Computed properties of CoCu (P63/mmc)

The starting structure is that of Co (P6_3/mmc), with half of the Co replaced by Cu in one ordered arrangement.

Quantum ESPRESSO relaxed the cell in PBEsol, with GBRV 1.5 ultrasoft PBEsol pseudopotentials, cutoffs of 45 Ry for the orbitals and 360 Ry for the density, and Gaussian smearing of 0.1 eV. A copy was also relaxed with the machine-learned potential PET-OMat-S.

Computing times, on virtual CPUs of a shared server
Method | k-points | One run
PBEsol (Quantum ESPRESSO) | 17×17×5 | 68 s on 8 CPUs
PET-OMat-S | n/a | under 1 s on 1 CPU
One run is the wall time to compute the 4-atom cell from scratch, at fixed geometry with those k-points, plus any analysis of its bands, orbitals and charges, which differs between methods.

The density of states is a broadened average over interpolated bands, and can be 20% or more from the value at the Fermi level itself. The Fermi velocity is from interpolated bands, which at times puts it 10 to 20% too low. Bulk CoCu was computed with parallel spins. At its relaxed geometry under PBEsol, the lower of two antiparallel starts ends within 15 meV per magnetic atom, so the true order is left open.

Property | PBEsol | PET-OMat-S
Formation energy (eV/atom) | 0.158 | 0.144
Spin moment per atom (μB) | 0.79 | n/a
Volume per atom (Å³) | 10.84 | 11.32
Bulk modulus (GPa) | n/a | 170
Density of states at E_F (states/eV per atom) | 0.99 | n/a
Shear modulus (GPa) | n/a | 68
Debye temperature from elasticity (K) | n/a | 409
Highest phonon at Γ (cm⁻¹) | n/a | 267
Mean Fermi velocity (10⁵ m/s) | 3.1 | n/a

It has no band gap in PBEsol, and the states at the Fermi level are mainly Co d.

At 0 K, PBEsol in the program VASP finds no imaginary vibration at the zone centre. In PBEsol it is unstable against its elements.

data_CoCu
_symmetry_space_group_name_H-M 'P63/mmc'
_symmetry_Int_Tables_number 194
_cell_length_a 2.455
_cell_length_b 2.455
_cell_length_c 8.309
_cell_angle_alpha 90
_cell_angle_beta 90
_cell_angle_gamma 120
loop_
_atom_site_label
_atom_site_fract_x
_atom_site_fract_y
_atom_site_fract_z
Co1 0.3333 0.6667 0.25
Cu1 0 0 0